Sr4MgZn3Ge4 (C2/m)

Sr4MgZn3Ge4 was derived from BaZnGe (P63/mmc) by replacing 25% of the Zn by Mg in an ordered pattern, then replacing Ba by Sr, then rearranging the Mg and Zn atoms into a pattern of space group C2/m.

Method
The geometry is from r2SCAN (our DFT code, 500 eV cutoff) under symmetry constraints. Single-point runs followed with the hybrid HSE06 (our DFT code). Values from PBEsol (our DFT code) follow a separate relaxation.

Computing times, on virtual CPUs of a shared AMD EPYC server
Method | k-points | One run
r2SCAN (our DFT code) | 4×4×4 | 2.2 min on 2 CPUs
r2SCAN (VASP) | 4×4×4 | not given
PBEsol (our DFT code) | 4×4×4 | 92 s on 2 CPUs
r2SCAN (our DFT code, second run) | 4×4×4 | 87 s on 2 CPUs
HSE06 (our DFT code) | 4×4×4 | 1.9 min on 16 CPUs
HISS (our DFT code) | 4×4×4 | 98 s on 16 CPUs
One run is the wall time to compute the 24-atom cell from scratch, at fixed geometry with those k-points, plus any analysis of its bands, orbitals and charges, which differs between methods.

HSE06 tends to make a metal's bands too wide and its moments too large, so a GGA is often nearer to measurement. The density of states is a broadened average over interpolated bands, and can be 20% or more from the value at the Fermi level itself. The k-mesh alone can make changes of about 3% in the density of states, so its trend here is hardly resolved.

Properties
Property | r2SCAN | HSE06 | PBEsol
Formation energy (eV/atom) | −0.599 | n/a | −0.522
Volume per atom (Å³) | 25.16 | n/a | 24.36
Bulk modulus (GPa) | n/a | n/a | 47
Density of states within 0.4 eV of E_F (states/eV per atom) | 0.20 | 0.15 | 0.24
Shear modulus (GPa) | n/a | n/a | 36

It has no band gap in r2SCAN. It has none in HSE06 either.

Stability
At 0 K, PBEsol finds no imaginary vibration at the zone centre.

Structure
The crystal is monoclinic, C2/m (No. 12), with a = 15.294 Å, b = 8.835 Å, c = 11.760 Å, β = 130.5°. Its sites are Mg 4i (0.0381, 0, 0.2423); Zn 8j (0.2922, 0.248, 0.2498), 4i (0.5427, 0, 0.2539); Ge 4i (0.7112, 0, 0.2554), 8j (0.4574, 0.245, 0.2513), 4i (0.2084, 0, 0.2422); Sr 4g (0, 0.261, 0), 4i (0.2555, 0, 0.0033), 2c (0, 0, 1/2), 4f (1/4, 1/4, 1/2), 2d (0, 1/2, 1/2).